Relaxed structures: YScCu2

In YScCu2, every Cu atom was replaced by Zn, Pd or Ag. Each began in the structure of YScCu2, and the atoms and the lattice relaxed within its symmetry.

YScCu2 (Fm-3m), relaxed in r2SCAN (our DFT code):
{"group": "Fm-3m", "cell": {"a": 6.712}, "sites": [["Cu", "8c", 0.25, 0.25, 0.25], ["Sc", "4b", 0, 0, 0.5], ["Y", "4a", 0, 0, 0]]}

YScCu2 (Fm-3m), relaxed in LDA (Quantum ESPRESSO):
{"group": "Fm-3m", "cell": {"a": 6.556}, "sites": [["Cu", "8c", 0.25, 0.25, 0.25], ["Sc", "4b", 0, 0, 0.5], ["Y", "4a", 0, 0, 0]]}

YScCu2 (Fm-3m), relaxed in vdW-DF3-opt2 (Quantum ESPRESSO):
{"group": "Fm-3m", "cell": {"a": 6.662}, "sites": [["Cu", "8c", 0.25, 0.25, 0.25], ["Sc", "4b", 0, 0, 0.5], ["Y", "4a", 0, 0, 0]]}

YScCu2 (Fm-3m), relaxed in SCAN (VASP):
{"group": "Fm-3m", "cell": {"a": 6.694}, "sites": [["Cu", "8c", 0.25, 0.25, 0.25], ["Sc", "4b", 0, 0, 0.5], ["Y", "4a", 0, 0, 0]]}

YScCu2 (Fm-3m), relaxed in HSE06 (our DFT code):
{"group": "Fm-3m", "cell": {"a": 6.771}, "sites": [["Cu", "8c", 0.25, 0.25, 0.25], ["Sc", "4b", 0, 0, 0.5], ["Y", "4a", 0, 0, 0]]}

YScZn2 (Fm-3m), relaxed in r2SCAN (our DFT code):
{"group": "Fm-3m", "cell": {"a": 6.905}, "sites": [["Sc", "4b", 0, 0, 0.5], ["Y", "4a", 0, 0, 0], ["Zn", "8c", 0.25, 0.25, 0.25]]}

YScZn2 (Fm-3m), relaxed in PBEsol (our DFT code):
{"group": "Fm-3m", "cell": {"a": 6.834}, "sites": [["Sc", "4b", 0, 0, 0.5], ["Y", "4a", 0, 0, 0], ["Zn", "8c", 0.25, 0.25, 0.25]]}

YScZn2 (Fm-3m), relaxed in LDA (Quantum ESPRESSO):
{"group": "Fm-3m", "cell": {"a": 6.741}, "sites": [["Sc", "4b", 0, 0, 0.5], ["Y", "4a", 0, 0, 0], ["Zn", "8c", 0.25, 0.25, 0.25]]}

YScZn2 (Fm-3m), relaxed in vdW-DF3-opt2 (Quantum ESPRESSO):
{"group": "Fm-3m", "cell": {"a": 6.85}, "sites": [["Sc", "4b", 0, 0, 0.5], ["Y", "4a", 0, 0, 0], ["Zn", "8c", 0.25, 0.25, 0.25]]}

YScZn2 (Fm-3m), relaxed in SCAN (VASP):
{"group": "Fm-3m", "cell": {"a": 6.881}, "sites": [["Sc", "4b", 0, 0, 0.5], ["Y", "4a", 0, 0, 0], ["Zn", "8c", 0.25, 0.25, 0.25]]}

YScZn2 (Fm-3m), relaxed in HSE06 (our DFT code):
{"group": "Fm-3m", "cell": {"a": 6.952}, "sites": [["Sc", "4b", 0, 0, 0.5], ["Y", "4a", 0, 0, 0], ["Zn", "8c", 0.25, 0.25, 0.25]]}

YScPd2 (Fm-3m), relaxed in vdW-DF3-opt2 (Quantum ESPRESSO):
{"group": "Fm-3m", "cell": {"a": 6.772}, "sites": [["Pd", "8c", 0.25, 0.25, 0.25], ["Sc", "4b", 0, 0, 0.5], ["Y", "4a", 0, 0, 0]]}

YScPd2 (Fm-3m), relaxed in SCAN (VASP):
{"group": "Fm-3m", "cell": {"a": 6.776}, "sites": [["Pd", "8c", 0.25, 0.25, 0.25], ["Sc", "4b", 0, 0, 0.5], ["Y", "4a", 0, 0, 0]]}

YScPd2 (Fm-3m), relaxed in HSE06 (our DFT code):
{"group": "Fm-3m", "cell": {"a": 6.821}, "sites": [["Pd", "8c", 0.25, 0.25, 0.25], ["Sc", "4b", 0, 0, 0.5], ["Y", "4a", 0, 0, 0]]}

YScAg2 (Fm-3m), relaxed in PBEsol (our DFT code):
{"group": "Fm-3m", "cell": {"a": 6.978}, "sites": [["Ag", "8c", 0.25, 0.25, 0.25], ["Sc", "4b", 0, 0, 0.5], ["Y", "4a", 0, 0, 0]]}

YScAg2 (Fm-3m), relaxed in LDA (Quantum ESPRESSO):
{"group": "Fm-3m", "cell": {"a": 6.886}, "sites": [["Ag", "8c", 0.25, 0.25, 0.25], ["Sc", "4b", 0, 0, 0.5], ["Y", "4a", 0, 0, 0]]}

YScAg2 (Fm-3m), relaxed in vdW-DF3-opt2 (Quantum ESPRESSO):
{"group": "Fm-3m", "cell": {"a": 7.014}, "sites": [["Ag", "8c", 0.25, 0.25, 0.25], ["Sc", "4b", 0, 0, 0.5], ["Y", "4a", 0, 0, 0]]}

YScAg2 (Fm-3m), relaxed in SCAN (VASP):
{"group": "Fm-3m", "cell": {"a": 7.012}, "sites": [["Ag", "8c", 0.25, 0.25, 0.25], ["Sc", "4b", 0, 0, 0.5], ["Y", "4a", 0, 0, 0]]}

YScAg2 (Fm-3m), relaxed in HSE06 (our DFT code):
{"group": "Fm-3m", "cell": {"a": 7.091}, "sites": [["Ag", "8c", 0.25, 0.25, 0.25], ["Sc", "4b", 0, 0, 0.5], ["Y", "4a", 0, 0, 0]]}

YScPd2 (Fm-3m), held on the lattice of YScCu2, relaxed in r2SCAN (our DFT code):
{"group": "Fm-3m", "cell": {"a": 6.712}, "sites": [["Pd", "8c", 0.25, 0.25, 0.25], ["Sc", "4b", 0, 0, 0.5], ["Y", "4a", 0, 0, 0]]}

YScPd2 (Fm-3m), held on the lattice of YScCu2, relaxed in PBEsol (our DFT code):
{"group": "Fm-3m", "cell": {"a": 6.645}, "sites": [["Pd", "8c", 0.25, 0.25, 0.25], ["Sc", "4b", 0, 0, 0.5], ["Y", "4a", 0, 0, 0]]}

YScPd2 (Fm-3m), held on the lattice of YScCu2, relaxed in LDA (Quantum ESPRESSO):
{"group": "Fm-3m", "cell": {"a": 6.557}, "sites": [["Pd", "8c", 0.25, 0.25, 0.25], ["Sc", "4b", 0, 0, 0.5], ["Y", "4a", 0, 0, 0]]}

YScPd2 (Fm-3m), held on the lattice of YScCu2, relaxed in vdW-DF3-opt2 (Quantum ESPRESSO):
{"group": "Fm-3m", "cell": {"a": 6.662}, "sites": [["Pd", "8c", 0.25, 0.25, 0.25], ["Sc", "4b", 0, 0, 0.5], ["Y", "4a", 0, 0, 0]]}

YScPd2 (Fm-3m), held on the lattice of YScCu2, relaxed in SCAN (VASP):
{"group": "Fm-3m", "cell": {"a": 6.691}, "sites": [["Pd", "8c", 0.25, 0.25, 0.25], ["Sc", "4b", 0, 0, 0.5], ["Y", "4a", 0, 0, 0]]}

YScPd2 (Fm-3m), held on the lattice of YScCu2, relaxed in HSE06 (our DFT code):
{"group": "Fm-3m", "cell": {"a": 6.771}, "sites": [["Pd", "8c", 0.25, 0.25, 0.25], ["Sc", "4b", 0, 0, 0.5], ["Y", "4a", 0, 0, 0]]}
